Relaxed structures: RuNbO4

Hydrostatic pressure was applied to RuNbO4. The atoms and the lattice relaxed at each pressure.

RuNbO4 (Cmmm), at 5 GPa, spin-polarized, relaxed in PBE (VASP):
{"group": "Cmmm", "cell": {"a": 6.532, "b": 6.62, "c": 3.101}, "sites": [["Nb", "2a", 0, 0, 0], ["O", "4g", 0.1951, 0.5, 0], ["O", "4j", 0, 0.1946, 0.5], ["Ru", "2c", 0, 0.5, 0.5]]}

RuNbO4 (Cmmm), at 10 GPa, spin-polarized, relaxed in PBE (VASP):
{"group": "Cmmm", "cell": {"a": 6.469, "b": 6.559, "c": 3.098}, "sites": [["Nb", "2a", 0, 0, 0], ["O", "4g", 0.194, 0.5, 0], ["O", "4j", 0, 0.1948, 0.5], ["Ru", "2c", 0, 0.5, 0.5]]}

RuNbO4 (Cmmm), at 15 GPa, spin-polarized, relaxed in PBE (VASP):
{"group": "Cmmm", "cell": {"a": 6.414, "b": 6.505, "c": 3.094}, "sites": [["Nb", "2a", 0, 0, 0], ["O", "4g", 0.1932, 0.5, 0], ["O", "4j", 0, 0.1949, 0.5], ["Ru", "2c", 0, 0.5, 0.5]]}
